Orthorhombic NaLiMn4O8 from first principles

The starting structure is that of NaCo2O4 (Pmmn), with Co replaced by Mn, and the Na on one of its sites replaced by Li.

Method
VASP relaxed the atoms and the lattice in PBE+U, with PBE PAW potentials (Li_sv, O, Na_pv, Mn_pv), a 520 eV cutoff, Gaussian smearing of 0.05 eV, U = 3.9 eV on Mn d and 4×2×4 k-points along the computed cell's own vectors. r2SCAN was run once at that geometry, with no U, from the same starting spins. The spins are collinear and spin–orbit coupling is left out, so no moment has an orbital part. An atom's moment is the part within a sphere round it, so the atoms' moments needn't add up to the cell's. In a test, such moments on V to Ni lay typically 0.2 to 0.4 μB from measured ordered moments. In a test, a search of spin orders like the one below ended with antiparallel spins for three in four known antiferromagnets, and with parallel ones for seven in eight ferromagnets.

Computing times, on virtual CPUs of a shared Intel Xeon server
Method | k-points | Work | Runs | Total CPU time
PBE+U (VASP) | 4×2×4 | 1 cell of 28 atoms, relaxed | 4 | 2.6 h
r2SCAN (VASP) | 4×2×4 | 1 cell of 28 atoms, fixed geometry | 1 | 94 min
A total includes any relaxation, mostly from another method's geometry, and further runs for band edges, spin states, other properties or references, whose cells and meshes can differ.

The PBE+U formation energy is against the pure elements, each relaxed by the same method but with no U on Mn. It includes the fitted corrections of Wang et al. (2021) that the Materials Project uses: −0.687 eV for each O and −1.668 eV for each Mn. In a test on known compounds, such values lay typically 0.05 eV per atom from measured enthalpies, and over 0.18 in one case of ten. It doesn't show whether the crystal is stable against other compounds.

Structure
The crystal is orthorhombic, Pmmn (No. 59, origin choice 1), with a = 5.785 Å, b = 11.072 Å, c = 5.274 Å. These and the sites are of the conventional cell, and the computed one has 28 atoms.

Element | Site | Position | Spin moment in PBE+U (μB) | Spin moment in r2SCAN (μB)
Li | 2a | 0, 0, 0.5645 | 0.00 | 0.00
O | 8g | 0.2439, 0.3370, 0.1748 | −0.09 | −0.03
O | 4e | 0, 0.3436, 0.6409 | 0.00 | 0.09
O | 4e | 0, 0.1496, 0.3762 | −0.02 | 0.06
Na | 2b | 1/2, 0, 0.0298 | 0.00 | 0.00
Mn | 4d | 1/4, 1/4, 1/2 | 3.19 | 2.97
Mn | 4e | 0, 0.2402, 0.0045 | 3.88 | 3.75

Results
Net spin moment of the 28-atom cell: PBE+U gives 28.00 μB, r2SCAN gives 28.00 μB
Formation energy: PBE+U gives −1.985 eV/atom
Volume: PBE+U gives 12.06 Å³ per atom

In PBE+U the state given has parallel spins, and a gap at the computed k-points. Its spins started with sizes of 5 μB on Mn. The crystal was first relaxed from a start with parallel spins, and two other patterns of signs were then tried at that geometry. The first state is the one given. The nearest other had antiparallel spins that cancel, and lay 11 meV per atom of Mn above it. An order that wasn't tried may lie lower. The relaxation kept the symmetry of the atoms and their starting spins. Any distortions of under 0.02 Å were then averaged out.